Relaxed structures: InS

A second layer was laid on a sheet of InS, in different stackings. The atoms and the in-plane lattice relaxed, and the threefold axis kept the layers from sliding.

A sheet of InS, two layers, turned 180°, S over In, relaxed in PBE+D3(BJ) (VASP):
8
Lattice="1.937 3.355 0 -3.8741 0 0 0 0 26.3134" pbc="T T F"
S 0 0 6.512
In 0 2.237 7.706
In 0 2.237 10.504
S 0 0 11.691
S 0 2.237 14.623
In 0 0 15.81
In 0 0 18.607
S 0 2.237 19.801
